Relaxed structures from a DFT study of interstitial Co in AlN (P63mc)

They can include metastable forms and reference structures, such as a clean host or a free molecule. Learned potentials proposed many of the starting structures, and made any amorphous part.

A periodic cell (Al32CoN32, charge +3), relaxed in r2SCAN:
65
Lattice="7.7677 2.6908 -4.9791 -1.5535 8.0724 -4.9791 7.7677 2.6908 4.9791" pbc="T T T"
Co 6.217 10.759 -9.219
N 4.731 9.911 -8.118
N 7.694 9.907 -8.119
Al 3.1 8.953 -7.455
Al 6.21 8.902 -7.388
N 7.767 6.408 -5.599
N 3.112 8.967 -5.562
N 9.294 8.984 -5.577
N 10.76 11.592 -5.6
N 4.715 6.256 -5.544
N 6.194 8.994 -5.527
Al 7.769 4.715 -5.085
Al 12.23 12.438 -5.091
Al 3.172 7.16 -4.979
Al 9.338 7.209 -4.973
Al 10.853 9.832 -4.972
Al 4.663 4.484 -4.92
Al 6.204 7.215 -4.938
Al 4.646 9.879 -4.931
Al 7.758 9.868 -4.942
N 7.764 4.399 -3.136
N 1.553 4.498 -3.094
N 10.875 4.485 -3.068
N 9.331 7.144 -3.08
N 3.094 7.166 -3.091
N 10.905 9.87 -3.079
N 13.979 9.865 -3.069
N 4.646 4.49 -3.042
N 6.217 7.181 -3.032
N 12.448 7.164 -3.033
N 4.652 9.856 -3.018
N 7.788 9.856 -3.028
Al 0.007 3.627 -2.512
Al 3.094 3.594 -2.463
Al 1.566 6.269 -2.49
Al 4.648 6.282 -2.464
Al 7.775 6.294 -2.474
Al 10.897 6.27 -2.466
Al 3.077 8.942 -2.514
Al 9.37 8.939 -2.523
Al 6.223 8.983 -2.486
Al 12.446 8.953 -2.464
Al 6.148 3.624 -2.402
Al 9.378 3.621 -2.409
N 3.095 3.585 -0.57
N 10.923 6.24 -0.565
N 4.657 6.29 -0.569
N 7.773 6.272 -0.582
N 9.449 8.896 -0.637
N 1.483 0.849 -0.502
N 6.203 3.594 -0.541
N 9.289 3.589 -0.547
N 14.068 6.228 -0.495
N 6.22 9.052 -0.505
Al 7.979 9.743 -0.111
Al 3.118 1.807 0.037
Al 4.647 4.491 0.038
Al 10.835 4.471 0.041
Al 9.37 7.126 -0.003
Al 6.21 7.159 0.035
Al 7.75 4.487 0.051
N 10.872 4.477 1.948
N 7.773 4.497 1.961
Al 6.231 3.579 2.499
Al 9.313 3.574 2.497

A periodic cell (Al32CoN32, charge +3, atomic moments summing to 1.9 μB), relaxed in r2SCAN:
65
Lattice="7.7677 2.6908 -4.9791 -1.5535 8.0724 -4.9791 7.7677 2.6908 4.9791" pbc="T T T"
N 4.704 9.887 -8.086
N 7.664 9.924 -8.104
Al 6.192 8.874 -7.369
N 7.77 6.402 -5.603
N 3.121 8.965 -5.561
N 9.289 8.987 -5.584
N 10.77 11.596 -5.6
N 4.709 6.254 -5.55
N 6.198 8.986 -5.516
Al 7.808 4.694 -5.126
Al 12.273 12.413 -5.133
Al 3.162 7.159 -4.983
Al 9.338 7.211 -4.972
Al 10.852 9.832 -4.973
Al 4.659 4.484 -4.922
Al 6.205 7.199 -4.938
Al 4.648 9.874 -4.928
Al 7.76 9.87 -4.937
Co 7.739 2.709 -4.095
N 7.77 4.448 -3.102
N 1.549 4.502 -3.093
N 10.88 4.491 -3.076
N 3.088 7.17 -3.093
N 9.333 7.155 -3.079
N 10.899 9.867 -3.079
N 13.977 9.857 -3.077
N 4.64 4.495 -3.045
N 6.215 7.167 -3.044
N 12.454 7.159 -3.027
N 4.657 9.851 -3.014
N 7.788 9.853 -3.031
Al 3.091 3.597 -2.463
Al 1.568 6.269 -2.493
Al 4.644 6.286 -2.464
Al 7.777 6.3 -2.473
Al 10.895 6.275 -2.469
Al 3.077 8.945 -2.518
Al 9.368 8.942 -2.516
Al 6.228 8.96 -2.497
Al 12.441 8.952 -2.469
Al 10.862 11.642 -2.474
Al 6.127 3.642 -2.384
Al 9.389 3.655 -2.39
N 3.098 3.591 -0.569
N 10.919 6.246 -0.57
N 4.651 6.28 -0.57
N 7.778 6.267 -0.58
N 9.426 8.908 -0.624
N 6.223 8.992 -0.554
N 1.528 0.87 -0.544
N 6.206 3.591 -0.531
N 9.298 3.591 -0.537
N 14.072 6.225 -0.472
Al 7.928 9.766 -0.159
Al 3.127 1.807 0.019
Al 4.646 4.491 0.042
Al 7.755 4.49 0.05
Al 10.848 4.478 0.042
Al 6.211 7.148 0.017
Al 9.362 7.134 -0.003
N 10.88 4.486 1.938
N 7.778 4.494 1.965
Al 6.237 3.573 2.49
Al 9.332 3.577 2.484
Al 7.773 6.315 2.46

A periodic cell (Al32CoN32, charge +1, atomic moments summing to 2 μB), relaxed in r2SCAN:
65
Lattice="7.7677 2.6908 -4.9791 -1.5535 8.0724 -4.9791 7.7677 2.6908 4.9791" pbc="T T T"
Co 6.212 10.759 -9
N 4.616 9.846 -8.069
N 7.808 9.842 -8.071
Al 6.211 8.916 -7.429
N 4.688 6.272 -5.576
N 7.769 6.362 -5.619
N 3.104 8.959 -5.565
N 6.204 8.982 -5.557
N 9.318 8.969 -5.573
N 10.799 11.613 -5.619
Al 7.767 4.633 -5.084
Al 12.294 12.479 -5.082
Al 4.657 4.484 -4.975
Al 3.142 7.161 -4.991
Al 6.209 7.196 -4.974
Al 9.334 7.19 -4.989
Al 10.867 9.844 -4.989
Al 4.649 9.87 -4.972
Al 7.767 9.864 -4.977
N 1.565 4.482 -3.099
N 4.647 4.491 -3.081
N 7.763 4.528 -3.091
N 10.877 4.491 -3.092
N 3.112 7.164 -3.1
N 6.215 7.182 -3.078
N 9.327 7.164 -3.096
N 12.429 7.173 -3.079
N 4.654 9.863 -3.067
N 7.776 9.859 -3.071
N 10.885 9.864 -3.096
N 13.976 9.858 -3.092
Al 3.104 3.582 -2.493
Al 1.576 6.263 -2.491
Al 4.661 6.28 -2.494
Al 7.771 6.298 -2.485
Al 10.882 6.276 -2.494
Al 3.089 8.95 -2.532
Al 6.215 8.972 -2.5
Al 9.348 8.951 -2.534
Al 12.432 8.961 -2.495
Al 10.857 11.643 -2.484
Al 6.163 3.615 -2.447
Al 9.364 3.614 -2.45
N 1.548 0.89 -0.584
N 3.105 3.586 -0.596
N 6.206 3.59 -0.574
N 9.302 3.586 -0.577
N 4.659 6.278 -0.597
N 7.772 6.282 -0.587
N 10.89 6.255 -0.596
N 13.989 6.27 -0.579
N 9.4 8.921 -0.643
N 6.214 8.975 -0.583
Al 7.902 9.787 -0.104
Al 3.109 1.798 -0.002
Al 4.65 4.488 0.004
Al 7.756 4.49 0.007
Al 10.852 4.476 0.006
Al 9.347 7.148 -0.011
Al 6.209 7.168 -0.002
N 7.766 4.489 1.912
N 10.868 4.477 1.901
Al 7.774 6.3 2.447
Al 6.211 3.587 2.48
Al 9.318 3.582 2.479

A periodic cell (Al32CoN32, charge -1), relaxed in r2SCAN:
65
Lattice="7.7677 2.6908 -4.9791 -1.5535 8.0724 -4.9791 7.7677 2.6908 4.9791" pbc="T T T"
Co 6.229 10.743 -8.357
N 4.538 9.818 -8.017
N 7.899 9.804 -8.013
Al 6.221 8.86 -7.404
N 4.647 6.285 -5.575
N 7.77 6.253 -5.582
N 3.096 8.959 -5.557
N 9.348 8.955 -5.559
N 10.897 11.671 -5.582
N 6.22 8.932 -5.53
Al 7.765 4.424 -4.978
Al 6.22 7.137 -4.97
Al -0.046 7.202 -4.977
Al 3.091 7.174 -4.973
Al 9.313 7.162 -4.979
Al 4.655 9.859 -5.006
Al 7.784 9.858 -5.007
Al 10.883 9.882 -4.978
Al 12.478 12.589 -4.979
N 1.566 4.46 -3.078
N 4.626 4.507 -3.092
N 10.914 4.515 -3.089
N 3.138 7.178 -3.078
N 6.211 7.18 -3.092
N 9.323 7.197 -3.082
N 12.402 7.191 -3.092
N 13.976 9.818 -3.089
N 4.661 9.875 -3.113
N 7.769 9.866 -3.112
N 10.857 9.855 -3.082
N 7.76 4.61 -3.039
Al 3.105 3.572 -2.492
Al 1.607 6.251 -2.476
Al 4.674 6.289 -2.491
Al 7.769 6.323 -2.476
Al 10.868 6.296 -2.491
Al 3.131 8.974 -2.498
Al 6.212 8.973 -2.541
Al 9.307 8.978 -2.49
Al 12.409 8.967 -2.491
Al 10.834 11.639 -2.476
Al 6.131 3.637 -2.43
Al 9.417 3.636 -2.426
N 1.595 0.922 -0.673
N 13.931 6.309 -0.674
N 6.213 8.921 -0.676
N 3.107 3.59 -0.595
N 6.189 3.604 -0.552
N 9.355 3.602 -0.552
N 4.659 6.278 -0.594
N 7.772 6.293 -0.579
N 10.862 6.288 -0.595
N 9.305 8.979 -0.594
Al 3.103 1.795 -0.012
Al 4.637 4.499 0.011
Al 7.772 4.493 -0.025
Al 10.91 4.5 0.009
Al 6.212 7.179 -0.013
Al 9.315 7.19 0.006
Al 12.421 7.181 -0.019
N 7.761 4.481 1.867
N 10.866 4.486 1.887
Al 6.198 3.597 2.439
Al 9.316 3.588 2.44
Al 7.776 6.256 2.482

A periodic cell (Al32CoN32, charge -3), relaxed in r2SCAN:
65
Lattice="7.7677 2.6908 -4.9791 -1.5535 8.0724 -4.9791 7.7677 2.6908 4.9791" pbc="T T T"
Co 6.284 10.728 -8.441
Al 3.06 8.954 -7.358
N 4.628 9.826 -7.437
Al 6.229 8.853 -7.284
N 7.838 9.828 -7.276
N 7.78 6.162 -5.537
N 4.608 6.276 -5.548
N 2.998 8.908 -5.48
N 9.481 8.879 -5.45
N 10.983 11.71 -5.537
N 6.209 8.835 -5.382
Al 4.611 9.836 -5.162
Al 7.832 9.83 -5.196
Al 7.771 4.217 -5.118
Al 12.663 12.691 -5.115
Al 6.221 7.051 -4.953
Al 9.313 7.111 -4.925
Al 3.046 7.162 -4.924
Al 10.928 9.908 -4.924
N 7.803 9.847 -3.225
N 4.63 9.866 -3.22
N 4.645 4.495 -3.073
N 6.219 7.076 -3.11
N 12.335 7.231 -3.108
N 1.564 4.482 -3.028
N 10.903 4.515 -3.042
N 3.117 7.169 -3.028
N 9.301 7.176 -3.033
N 13.971 9.83 -3.042
N 10.866 9.886 -3.033
Al 6.211 8.947 -2.784
Al 3.113 3.574 -2.46
Al 4.678 6.282 -2.46
Al 10.859 6.303 -2.459
Al 3.163 8.996 -2.49
Al 9.282 8.994 -2.491
Al 12.401 8.973 -2.459
N 7.789 4.537 -2.449
Al 7.76 6.33 -2.377
Al 6.151 3.627 -2.345
Al 9.433 3.637 -2.304
Al 1.626 6.238 -2.349
N 1.632 0.964 -0.943
N 13.858 6.351 -0.887
N 6.196 8.871 -0.941
N 3.098 3.561 -0.57
N 4.681 6.302 -0.57
N 10.852 6.328 -0.569
N 6.129 3.638 -0.451
N 7.768 6.409 -0.499
N 9.242 9.018 -0.549
N 9.439 3.66 -0.401
Al 7.771 4.545 -0.187
Al 7.551 9.993 -0.189
Al 3.029 1.751 0
Al 4.596 4.523 0.024
Al 10.988 4.544 0.026
Al 12.44 7.17 -0.027
Al 6.213 7.268 0
Al 9.304 7.239 0.055
N 7.754 4.514 1.757
N 10.964 4.534 1.869
Al 6.182 3.609 2.246
Al 9.34 3.604 2.194
Al 7.773 6.219 2.489

A periodic cell (Al32CoN32, charge -3, atomic moments summing to 1 μB), relaxed in r2SCAN:
65
Lattice="7.7677 2.6908 -4.9791 -1.5535 8.0724 -4.9791 7.7677 2.6908 4.9791" pbc="T T T"
Co 6.461 10.654 -8.4
N 4.581 9.844 -7.983
Al 3.058 8.983 -7.424
Al 6.202 8.842 -7.342
N 7.863 9.798 -7.27
N 4.59 6.288 -5.573
N 7.711 6.275 -5.623
N 6.089 8.895 -5.468
N 3.005 8.989 -5.527
N 10.944 11.663 -5.543
N 9.463 8.829 -5.446
Al 7.8 9.818 -5.258
Al 4.673 4.502 -4.995
Al 6.181 7.111 -4.984
Al 3.03 7.203 -4.967
Al 4.575 9.864 -4.987
Al 12.585 12.621 -4.973
Al 7.944 4.414 -4.944
Al 9.327 6.996 -4.915
Al 10.908 9.865 -4.937
N 7.769 9.838 -3.271
N 1.559 4.471 -3.094
N 4.645 4.501 -3.1
N 6.208 7.128 -3.125
N 3.121 7.168 -3.062
N 12.401 7.203 -3.097
N 13.954 9.827 -3.102
N 4.643 9.898 -3.117
N 10.979 4.518 -2.999
N 9.318 7.191 -3.012
N 10.864 9.885 -3.044
N 7.703 4.547 -2.928
Al 6.215 8.961 -2.693
Al 3.113 3.574 -2.507
Al 4.677 6.277 -2.486
Al 7.761 6.3 -2.473
Al 10.879 6.303 -2.476
Al 3.166 8.968 -2.452
Al 9.275 9.001 -2.53
Al 12.398 8.969 -2.483
Al 6.154 3.601 -2.437
Al 9.456 3.673 -2.375
Al 1.642 6.206 -2.353
N 1.606 0.907 -0.971
N 6.16 8.874 -0.853
N 13.955 6.346 -0.658
N 3.169 3.595 -0.644
N 6.185 3.591 -0.562
N 4.683 6.277 -0.591
N 7.76 6.323 -0.581
N 10.874 6.329 -0.589
N 9.243 9.012 -0.591
N 9.364 3.696 -0.481
Al 7.587 9.979 -0.208
Al 7.748 4.521 -0.059
Al 2.912 1.825 0.03
Al 4.646 4.497 0
Al 10.956 4.533 -0.019
Al 6.212 7.22 -0.034
Al 9.302 7.221 -0.01
N 7.722 4.51 1.809
N 10.919 4.52 1.827
Al 9.323 3.585 2.204
Al 6.208 3.613 2.46
Al 7.76 6.259 2.47

A periodic cell (Al32CoN32, charge -2, atomic moments summing to 0.6 μB), relaxed in r2SCAN:
65
Lattice="7.7677 2.6908 -4.9791 -1.5535 8.0724 -4.9791 7.7677 2.6908 4.9791" pbc="T T T"
Co 6.443 10.633 -8.38
N 4.587 9.831 -7.976
Al 3.083 8.966 -7.432
Al 6.215 8.832 -7.319
N 7.866 9.813 -7.27
N 4.615 6.277 -5.554
N 7.773 6.233 -5.546
N 3.072 8.959 -5.54
N 10.918 11.681 -5.546
N 6.13 8.882 -5.44
N 9.46 8.891 -5.444
Al 7.799 9.85 -5.223
Al 7.79 4.338 -4.961
Al 4.644 4.496 -4.97
Al 6.204 7.096 -4.952
Al 3.057 7.179 -4.957
Al 4.619 9.863 -4.984
Al 12.567 12.614 -4.961
Al 9.325 7.128 -4.925
Al 10.92 9.89 -4.925
N 7.772 9.866 -3.203
N 1.565 4.473 -3.055
N 4.65 4.493 -3.063
N 10.921 4.522 -3.061
N 6.211 7.129 -3.098
N 3.125 7.175 -3.055
N 12.395 7.197 -3.088
N 13.975 9.81 -3.061
N 4.631 9.895 -3.113
N 7.763 4.568 -2.997
N 9.317 7.178 -3.034
N 10.871 9.872 -3.033
Al 6.208 8.962 -2.666
Al 0.009 3.559 -2.46
Al 3.113 3.573 -2.464
Al 4.678 6.283 -2.464
Al 7.76 6.303 -2.452
Al 10.875 6.304 -2.465
Al 3.138 8.979 -2.46
Al 9.282 8.994 -2.512
Al 12.408 8.96 -2.465
Al 6.191 3.603 -2.44
Al 1.643 6.229 -2.356
Al 9.442 3.659 -2.339
N 1.607 0.995 -0.825
N 6.156 8.876 -0.826
N 13.898 6.328 -0.667
N 3.119 3.575 -0.57
N 6.196 3.6 -0.558
N 4.679 6.278 -0.57
N 7.76 6.317 -0.56
N 10.855 6.322 -0.574
N 9.246 9.015 -0.574
N 9.356 3.707 -0.46
Al 7.587 9.971 -0.167
Al 3.073 1.775 -0.005
Al 4.643 4.497 0.015
Al 7.752 4.526 -0.005
Al 10.94 4.535 0.028
Al 6.215 7.217 -0.005
Al 9.294 7.22 0.022
N 7.73 4.499 1.866
N 10.915 4.514 1.882
Al 9.326 3.599 2.314
Al 6.188 3.605 2.457

A periodic cell (Al32CoN32, atomic moments summing to 1 μB), relaxed in r2SCAN:
65
Lattice="7.7677 2.6908 -4.9791 -1.5535 8.0724 -4.9791 7.7677 2.6908 4.9791" pbc="T T T"
Co 6.309 10.705 -8.479
N 4.566 9.848 -8.051
N 7.901 9.794 -8.083
Al 6.199 8.865 -7.367
N 4.659 6.287 -5.572
N 7.765 6.282 -5.586
N 3.099 8.967 -5.56
N 9.334 8.963 -5.561
N 10.87 11.662 -5.587
N 6.214 8.95 -5.516
Al 7.737 4.482 -5.023
Al 3.111 7.176 -4.978
Al 6.215 7.151 -4.957
Al 9.316 7.167 -4.983
Al 4.649 9.867 -4.976
Al 7.779 9.86 -4.974
Al 10.88 9.876 -4.982
Al 12.414 12.586 -5.024
N 1.562 4.465 -3.082
N 4.634 4.501 -3.084
N 10.896 4.508 -3.08
N 7.739 4.573 -3.07
N 3.13 7.178 -3.083
N 6.211 7.182 -3.075
N 9.32 7.177 -3.088
N 12.405 7.19 -3.094
N 13.973 9.837 -3.079
N 4.657 9.875 -3.088
N 7.772 9.864 -3.079
N 10.873 9.867 -3.088
Al 3.102 3.577 -2.487
Al 1.611 6.247 -2.48
Al 4.668 6.289 -2.487
Al 7.764 6.312 -2.478
Al 10.874 6.294 -2.489
Al 3.117 8.97 -2.501
Al 6.209 8.974 -2.514
Al 9.331 8.964 -2.514
Al 12.415 8.963 -2.489
Al 10.843 11.647 -2.479
Al 6.143 3.629 -2.434
Al 9.404 3.652 -2.391
N 13.925 6.312 -0.659
N 1.568 0.91 -0.628
N 3.104 3.588 -0.593
N 6.197 3.598 -0.562
N 4.66 6.282 -0.592
N 7.766 6.287 -0.581
N 10.867 6.277 -0.592
N 9.356 8.95 -0.626
N 6.211 8.953 -0.626
N 9.337 3.597 -0.538
Al 7.815 9.841 -0.082
Al 3.1 1.797 -0.003
Al 4.638 4.498 0.006
Al 7.762 4.495 0.002
Al 10.896 4.497 0.021
Al 6.208 7.182 -0.002
Al 9.323 7.173 0.001
Al 12.41 7.187 -0.011
N 7.759 4.485 1.89
N 10.867 4.485 1.902
Al 6.192 3.602 2.45
Al 9.315 3.591 2.464
Al 7.773 6.271 2.479

A periodic cell (Al32CoN32, charge +2, atomic moments summing to 1 μB), relaxed in r2SCAN:
65
Lattice="7.7677 2.6908 -4.9791 -1.5535 8.0724 -4.9791 7.7677 2.6908 4.9791" pbc="T T T"
N 4.705 9.893 -8.09
N 7.705 9.897 -8.1
Al 3.113 8.966 -7.457
Al 6.206 8.9 -7.395
N 7.771 6.401 -5.604
N 3.112 8.966 -5.56
N 9.302 8.983 -5.574
N 10.78 11.598 -5.597
N 4.7 6.255 -5.549
N 6.198 8.988 -5.529
Al 12.284 12.418 -5.091
Al 7.779 4.712 -5.04
Al 3.156 7.162 -4.975
Al 9.339 7.207 -4.97
Al 10.861 9.834 -4.972
Al 4.669 4.474 -4.929
Al 6.203 7.203 -4.949
Al 4.648 9.876 -4.939
Al 7.762 9.87 -4.949
Co 7.768 2.706 -4.179
N 1.56 4.5 -3.081
N 7.766 4.511 -3.073
N 10.877 4.49 -3.07
N 3.096 7.166 -3.085
N 6.216 7.173 -3.056
N 9.334 7.168 -3.076
N 10.899 9.873 -3.077
N 13.977 9.857 -3.075
N 4.646 4.488 -3.048
N 12.448 7.162 -3.036
N 4.653 9.861 -3.03
N 7.781 9.857 -3.04
Al 0.008 3.619 -2.515
Al 3.1 3.589 -2.464
Al 1.549 6.282 -2.492
Al 4.654 6.28 -2.471
Al 7.777 6.303 -2.46
Al 10.889 6.275 -2.467
Al 3.081 8.947 -2.511
Al 6.217 8.959 -2.493
Al 9.363 8.953 -2.515
Al 12.44 8.955 -2.469
Al 6.171 3.64 -2.414
Al 9.358 3.642 -2.419
N 3.096 3.578 -0.568
N 10.912 6.248 -0.567
N 4.653 6.269 -0.573
N 7.778 6.277 -0.565
N 9.428 8.906 -0.627
N 6.218 8.959 -0.578
N 1.498 0.858 -0.516
N 6.208 3.591 -0.545
N 9.3 3.588 -0.55
N 14.062 6.234 -0.493
Al 7.919 9.731 -0.124
Al 3.109 1.791 0.029
Al 4.649 4.48 0.035
Al 7.758 4.489 0.037
Al 10.847 4.473 0.037
Al 9.361 7.136 0.008
Al 6.209 7.151 0.016
N 7.771 4.493 1.948
N 10.872 4.474 1.942
Al 6.234 3.579 2.514
Al 9.312 3.576 2.505

A periodic cell (Al32CoN32, charge +2, atomic moments summing to 2.8 μB), relaxed in r2SCAN:
65
Lattice="7.7677 2.6908 -4.9791 -1.5535 8.0724 -4.9791 7.7677 2.6908 4.9791" pbc="T T T"
Co 6.217 10.76 -9
N 4.673 9.877 -8.061
N 7.754 9.874 -8.062
Al 6.212 8.878 -7.374
Al 3.101 8.955 -7.448
N 4.697 6.269 -5.554
N 7.77 6.378 -5.598
N 3.114 8.965 -5.555
N 9.307 8.976 -5.565
N 10.788 11.608 -5.598
N 6.204 8.981 -5.518
Al 7.771 4.653 -5.115
Al 12.282 12.468 -5.114
Al 4.657 4.486 -4.951
Al 3.153 7.164 -4.976
Al 9.337 7.198 -4.971
Al 10.862 9.84 -4.971
Al 6.207 7.194 -4.941
Al 4.65 9.872 -4.938
Al 7.768 9.864 -4.943
N 1.557 4.493 -3.085
N 4.642 4.495 -3.059
N 7.763 4.467 -3.083
N 10.882 4.492 -3.076
N 3.1 7.168 -3.086
N 9.328 7.153 -3.078
N 10.896 9.869 -3.078
N 13.978 9.854 -3.076
N 6.217 7.168 -3.048
N 12.433 7.171 -3.048
N 4.657 9.858 -3.032
N 7.785 9.855 -3.037
Al 3.096 3.592 -2.471
Al 1.568 6.269 -2.48
Al 4.649 6.285 -2.471
Al 7.775 6.289 -2.47
Al 10.888 6.276 -2.472
Al 3.088 8.948 -2.516
Al 9.363 8.944 -2.52
Al 6.222 8.964 -2.491
Al 12.436 8.957 -2.473
Al 6.13 3.635 -2.39
Al 9.397 3.634 -2.394
N 1.537 0.88 -0.558
N 3.102 3.588 -0.576
N 4.656 6.282 -0.576
N 7.774 6.273 -0.576
N 10.901 6.251 -0.574
N 14.011 6.26 -0.55
N 9.42 8.911 -0.627
N 6.219 8.992 -0.557
N 6.201 3.594 -0.533
N 9.304 3.589 -0.538
Al 7.924 9.776 -0.14
Al 3.118 1.802 0.015
Al 4.642 4.495 0.036
Al 7.756 4.49 0.042
Al 10.853 4.48 0.039
Al 9.353 7.139 0.004
Al 6.21 7.161 0.015
N 7.772 4.49 1.948
N 10.882 4.484 1.932
Al 6.215 3.585 2.493
Al 9.329 3.582 2.488
Al 7.776 6.304 2.463

A periodic cell (Al32CoN32, charge +3), relaxed in r2SCAN:
65
Lattice="7.7677 2.6908 -4.9791 -1.5535 8.0724 -4.9791 7.7677 2.6908 4.9791" pbc="T T T"
N 7.636 9.907 -8.112
N 4.599 9.854 -8.043
Al 6.144 8.953 -7.478
N 7.762 6.245 -5.567
N 6.223 8.944 -5.59
N 9.389 8.894 -5.636
N 10.87 11.628 -5.566
N 4.662 6.256 -5.516
N 3.097 8.931 -5.528
Al 7.741 4.462 -4.964
Al 3.093 7.128 -4.98
Al 6.238 7.169 -5.01
Al 4.669 9.826 -4.961
Al 7.75 9.841 -4.987
Al 12.404 12.54 -4.964
Al 9.262 7.106 -4.906
Al 10.873 9.9 -4.906
N 7.715 4.489 -3.063
N 10.864 4.457 -3.082
N 6.324 7.21 -3.118
N 4.658 9.822 -3.067
N 7.79 9.818 -3.095
N 13.969 9.836 -3.082
N 1.616 4.499 -3
N 4.57 4.501 -2.993
N 3.095 7.061 -2.999
N 9.348 7.139 -3.044
N 12.433 7.137 -3.039
N 10.888 9.807 -3.044
Al 3.099 3.324 -2.61
Al 1.336 6.368 -2.607
Al 4.854 6.364 -2.607
Al 9.268 3.604 -2.498
Al 7.803 6.258 -2.457
Al 9.325 8.931 -2.46
Al 3.106 8.954 -2.461
Al 6.229 8.97 -2.491
Al 10.878 11.586 -2.456
Al 6.207 3.554 -2.44
Al 10.888 6.241 -2.449
Al 12.436 8.923 -2.449
Co 3.099 5.351 -1.759
N 3.106 3.637 -0.658
N 4.585 6.2 -0.657
N 1.537 0.892 -0.598
N 6.222 3.546 -0.561
N 9.316 3.54 -0.61
N 13.956 6.259 -0.55
N 6.178 8.932 -0.598
N 10.862 6.235 -0.537
N 7.762 6.251 -0.549
N 9.296 8.947 -0.547
Al 3.093 1.745 0.006
Al 7.774 4.442 0.018
Al 10.862 4.414 -0.032
Al 6.216 7.158 0.006
Al 9.321 7.156 -0.001
Al 12.405 7.152 0
Al 7.713 9.861 -0.041
Al 4.721 4.413 0.079
N 10.868 4.319 1.861
N 7.773 4.454 1.912
Al 6.22 3.548 2.521
Al 9.297 3.52 2.489
Al 7.75 6.233 2.516

A periodic cell (Al32CoN32, charge +3, atomic moments summing to 1.9 μB), relaxed in r2SCAN:
65
Lattice="7.7677 2.6908 -4.9791 -1.5535 8.0724 -4.9791 7.7677 2.6908 4.9791" pbc="T T T"
N 7.657 9.894 -8.101
N 4.606 9.857 -8.047
Al 6.153 8.952 -7.48
N 7.757 6.239 -5.574
N 6.227 8.941 -5.591
N 9.419 8.877 -5.625
N 10.873 11.635 -5.574
N 4.659 6.26 -5.514
N 3.101 8.944 -5.541
Al 7.741 4.455 -4.967
Al 3.089 7.149 -4.994
Al 6.238 7.166 -5.016
Al 4.672 9.825 -4.961
Al 7.749 9.841 -4.992
Al 12.409 12.54 -4.967
Al 9.248 7.075 -4.888
Al 10.893 9.926 -4.887
N 7.717 4.483 -3.068
N 10.859 4.462 -3.078
N 6.314 7.207 -3.12
N 4.664 9.83 -3.067
N 7.795 9.815 -3.103
N 13.962 9.837 -3.079
N 1.568 4.474 -3.046
N 4.562 4.506 -2.97
N 3.093 7.116 -3.048
N 9.338 7.138 -3.034
N 12.431 7.138 -3.028
N 10.884 9.817 -3.034
Al 1.386 6.341 -2.664
Al 3.058 3.345 -2.643
Al 4.814 6.389 -2.643
Al 9.274 3.595 -2.501
Al 7.788 6.251 -2.456
Al 9.324 8.932 -2.455
Al 3.104 8.962 -2.479
Al 6.231 8.97 -2.492
Al 10.877 11.603 -2.457
Al 6.209 3.554 -2.44
Al 10.882 6.239 -2.448
Al 12.434 8.928 -2.448
Co 3.128 5.333 -1.617
N 1.536 0.885 -0.598
N 6.228 3.543 -0.564
N 9.32 3.536 -0.611
N 3.1 3.594 -0.621
N 4.617 6.226 -0.621
N 7.755 6.243 -0.56
N 6.184 8.937 -0.599
N 10.858 6.235 -0.535
N 13.949 6.261 -0.544
N 9.295 8.948 -0.549
Al 3.092 1.74 0.009
Al 7.777 4.441 0.019
Al 10.863 4.414 -0.037
Al 9.305 7.15 -0.014
Al 6.221 7.161 0.009
Al 12.397 7.157 -0.007
Al 7.716 9.86 -0.036
Al 4.741 4.401 0.098
N 10.866 4.329 1.859
N 7.769 4.447 1.912
Al 6.222 3.547 2.524
Al 9.298 3.52 2.488
Al 7.741 6.231 2.5
